BiGaSe2Te (R3m)

This crystal was built from SbGaSe2Te (R3m; itself made from Sb2Se2Te by substitution) by replacing Sb by Bi.

Method
We optimised the atoms and lattice with plane-wave PBE+D3(BJ), keeping the symmetry. For comparison we relaxed it with r2SCAN+D3(BJ)-ATM.

Computing times, on virtual CPUs of a shared Intel Xeon (Granite Rapids) server
Method | k-points | One run
PBE+D3(BJ) | 12×12×12 | 4.5 min on 1 CPU
r2SCAN+D3(BJ)-ATM | 12×12×12 | 2.9 min on 1 CPU
One run is the wall time to compute the 5-atom cell from scratch, at fixed geometry with those k-points, plus any analysis of its bands, orbitals and charges, which differs between methods.

A machine-learned potential finds that this structure, once disturbed, distorts and gains at least 23 meV per atom. The density of states is a broadened average over interpolated bands, and can be 20% or more from the value at the Fermi level itself.

Structure
{"space_group": "R3m (No. 160, hexagonal axes)", "abc_angstrom": [3.976, 3.976, 28.52], "angles": [90, 90, 120], "sites": [["Ga", "3a", 0, 0, 0.3948], ["Se", "3a", 0, 0, 0.0051], ["Se", "3a", 0, 0, 0.7708], ["Bi", "3a", 0, 0, 0.6003], ["Te", "3a", 0, 0, 0.2]]}

Properties
Method | Formation energy (eV/atom) | Volume per atom (Å³) | Density of states at E_F (states/eV per atom)
PBE+D3(BJ) | −0.313 | 26.04 | 0.08
r2SCAN+D3(BJ)-ATM | −0.353 | 27.04 | n/a

It has no band gap in PBE+D3(BJ).